Relaxed structures: Ba2ScHfO6

One point defect at a time was put into Ba2ScHfO6: O vacancy; Sc-on-Ba antisite. The perfect cell has 30 atoms. Its lattice was held, and the atoms relaxed.

A neutral O vacancy in Ba2ScHfO6 (Fm-3m), 30-atom cell, relaxed in r2SCAN (VASP):
{"group": "Fmm2", "cell": {"a": 8.358, "b": 25.075, "c": 8.358}, "sites": [["Ba", "8b", 0.25, 0.25, 0.0821], ["Ba", "16e", 0.2498, 0.0893, 0.5807], ["Hf", "4a", 0, 0, 0.8144], ["Hf", "8c", 0, 0.1671, 0.3299], ["O", "4a", 0, 0, 0.5856], ["O", "8c", 0, 0.079, 0.8662], ["O", "8c", 0, 0.0809, 0.3044], ["O", "8c", 0, 0.161, 0.5795], ["O", "8c", 0, 0.1691, 0.0843], ["O", "8c", 0, 0.2489, 0.3332], ["O", "8d", 0.2459, 0, 0.8424], ["O", "16e", 0.2478, 0.1651, 0.3325], ["Sc", "4a", 0, 0, 0.3519], ["Sc", "8c", 0, 0.1674, 0.8349]]}

A neutral O vacancy in Ba2ScHfO6 (Fm-3m), 30-atom cell, relaxed in PBEsol (VASP):
{"group": "Fmm2", "cell": {"a": 8.306, "b": 24.919, "c": 8.306}, "sites": [["Ba", "8b", 0.25, 0.25, 0.0812], ["Ba", "16e", 0.2497, 0.0894, 0.0798], ["Hf", "4a", 0, 0, 0.8168], ["Hf", "8c", 0, 0.1669, 0.3293], ["O", "4a", 0, 0, 0.5867], ["O", "8c", 0, 0.0795, 0.8684], ["O", "8c", 0, 0.0806, 0.3003], ["O", "8c", 0, 0.1604, 0.5794], ["O", "8c", 0, 0.1696, 0.083], ["O", "8c", 0, 0.249, 0.3325], ["O", "8d", 0.2459, 0, 0.8491], ["O", "16e", 0.2484, 0.1649, 0.3321], ["Sc", "4a", 0, 0, 0.3525], ["Sc", "8c", 0, 0.1672, 0.834]]}

A neutral Sc-on-Ba antisite in Ba2ScHfO6 (Fm-3m), 30-atom cell, relaxed in r2SCAN (VASP):
30
Lattice="4.1791 -4.1791 0 4.1791 4.1791 0 0 4.1791 12.5373" pbc="T T T"
Sc 4.254 -4.053 0.011
Hf 4.224 -0.115 0.024
O 4.352 2.085 0.017
O 3.726 -2.058 0.106
O 6.211 -0.494 0.22
O 2.098 0.51 0.188
Sc 2.867 2.113 1.436
O 3.98 0.411 2.073
O 3.982 3.786 2.113
Ba 6.274 2.089 2.2
O 4.138 -2.116 4.078
O 2.008 -0.08 4.217
Sc 4.128 0.017 4.168
O 6.229 0.082 4.23
Hf 4.131 4.17 4.17
O 4.107 2.109 4.38
Ba 2.036 2.095 6.222
O 4.137 -0.065 6.305
Ba 6.231 2.095 6.286
O 4.133 4.249 6.257
O 4.186 2.079 8.342
Hf 4.158 0.015 8.363
O 2.049 4.156 8.4
Sc 4.158 4.179 8.363
O 6.265 4.218 8.398
O 4.13 6.296 8.434
Ba 2.058 2.093 10.377
Ba 6.318 2.09 10.38
O 4.166 0.06 10.487
O 4.175 4.148 10.547

A neutral Sc-on-Ba antisite in Ba2ScHfO6 (Fm-3m), 30-atom cell, relaxed in PBEsol (VASP):
30
Lattice="4.1532 -4.1532 0 4.1532 4.1532 0 0 4.1532 12.4595" pbc="T T T"
Sc 4.228 -4.028 0.009
Hf 4.195 -0.114 0.022
O 4.331 2.073 0.006
O 3.677 -2.052 0.109
O 6.178 -0.503 0.212
O 2.083 0.516 0.18
Sc 2.847 2.102 1.422
O 3.958 0.422 2.064
O 3.963 3.749 2.096
Ba 6.228 2.076 2.193
O 4.124 -2.096 4.045
Sc 4.104 0.015 4.143
Hf 4.108 4.148 4.145
O 2.004 -0.096 4.197
O 6.187 0.098 4.209
O 4.076 2.092 4.381
Ba 2.023 2.083 6.183
Ba 6.193 2.083 6.241
O 4.109 4.242 6.224
O 4.113 -0.082 6.26
Hf 4.134 0.015 8.311
O 4.177 2.071 8.28
Sc 4.133 4.154 8.309
O 6.222 4.209 8.349
O 2.042 4.112 8.352
O 4.09 6.252 8.395
Ba 2.047 2.079 10.307
Ba 6.282 2.076 10.312
O 4.137 0.066 10.427
O 4.144 4.117 10.473
